Relaxed structures: TiPt3

In TiPt3, one Ti atom in 8 was replaced by Li, Co or Pd. All runs used one cell of 32 atoms, in which the atoms and the lattice relaxed.

Li substituting for Ti in TiPt3 (Pm-3m), 1 in 8, relaxed in r2SCAN:
{"group": "Pm-3m", "cell": {"a": 7.821}, "sites": [["Li", "1a", 0, 0, 0], ["Pt", "12i", 0, 0.2515, 0.2515], ["Pt", "12j", 0.2503, 0.2503, 0.5], ["Ti", "1b", 0.5, 0.5, 0.5], ["Ti", "3c", 0, 0.5, 0.5], ["Ti", "3d", 0, 0, 0.5]]}

Li substituting for Ti in TiPt3 (Pm-3m), 1 in 8, relaxed in PBEsol:
{"group": "Pm-3m", "cell": {"a": 7.779}, "sites": [["Li", "1a", 0, 0, 0], ["Pt", "12i", 0, 0.2514, 0.2514], ["Pt", "12j", 0.2503, 0.2503, 0.5], ["Ti", "1b", 0.5, 0.5, 0.5], ["Ti", "3c", 0, 0.5, 0.5], ["Ti", "3d", 0, 0, 0.5]]}

Li substituting for Ti in TiPt3 (Pm-3m), 1 in 8, relaxed in HSE06:
{"group": "Pm-3m", "cell": {"a": 7.796}, "sites": [["Li", "1a", 0, 0, 0], ["Pt", "12i", 0, 0.2517, 0.2517], ["Pt", "12j", 0.2504, 0.2504, 0.5], ["Ti", "1b", 0.5, 0.5, 0.5], ["Ti", "3c", 0, 0.5, 0.5], ["Ti", "3d", 0, 0, 0.5]]}

Co substituting for Ti in TiPt3 (Pm-3m), 1 in 8, spin-polarized, relaxed in r2SCAN:
{"group": "Pm-3m", "cell": {"a": 7.829}, "sites": [["Co", "1a", 0, 0, 0], ["Pt", "12i", 0, 0.2514, 0.2514], ["Pt", "12j", 0.2503, 0.2503, 0.5], ["Ti", "1b", 0.5, 0.5, 0.5], ["Ti", "3c", 0, 0.5, 0.5], ["Ti", "3d", 0, 0, 0.5]]}

Co substituting for Ti in TiPt3 (Pm-3m), 1 in 8, spin-polarized, relaxed in PBEsol:
{"group": "Pm-3m", "cell": {"a": 7.783}, "sites": [["Co", "1a", 0, 0, 0], ["Pt", "12i", 0, 0.2507, 0.2507], ["Pt", "12j", 0.2501, 0.2501, 0.5], ["Ti", "1b", 0.5, 0.5, 0.5], ["Ti", "3c", 0, 0.5, 0.5], ["Ti", "3d", 0, 0, 0.5]]}

Co substituting for Ti in TiPt3 (Pm-3m), 1 in 8, spin-polarized, relaxed in HSE06:
{"group": "Pm-3m", "cell": {"a": 7.81}, "sites": [["Co", "1a", 0, 0, 0], ["Pt", "12i", 0, 0.2522, 0.2522], ["Pt", "12j", 0.2504, 0.2504, 0.5], ["Ti", "1b", 0.5, 0.5, 0.5], ["Ti", "3c", 0, 0.5, 0.5], ["Ti", "3d", 0, 0, 0.5]]}

Pd substituting for Ti in TiPt3 (Pm-3m), 1 in 8, relaxed in r2SCAN:
{"group": "Pm-3m", "cell": {"a": 7.84}, "sites": [["Pd", "1a", 0, 0, 0], ["Pt", "12i", 0, 0.2535, 0.2535], ["Pt", "12j", 0.2506, 0.2506, 0.5], ["Ti", "1b", 0.5, 0.5, 0.5], ["Ti", "3c", 0, 0.5, 0.5], ["Ti", "3d", 0, 0, 0.5]]}

Pd substituting for Ti in TiPt3 (Pm-3m), 1 in 8, relaxed in PBEsol:
{"group": "Pm-3m", "cell": {"a": 7.797}, "sites": [["Pd", "1a", 0, 0, 0], ["Pt", "12i", 0, 0.2532, 0.2532], ["Pt", "12j", 0.2505, 0.2505, 0.5], ["Ti", "1b", 0.5, 0.5, 0.5], ["Ti", "3c", 0, 0.5, 0.5], ["Ti", "3d", 0, 0, 0.5]]}

Pd substituting for Ti in TiPt3 (Pm-3m), 1 in 8, relaxed in HSE06:
{"group": "Pm-3m", "cell": {"a": 7.816}, "sites": [["Pd", "1a", 0, 0, 0], ["Pt", "12i", 0, 0.2539, 0.2539], ["Pt", "12j", 0.2506, 0.2506, 0.5], ["Ti", "1b", 0.5, 0.5, 0.5], ["Ti", "3c", 0, 0.5, 0.5], ["Ti", "3d", 0, 0, 0.5]]}
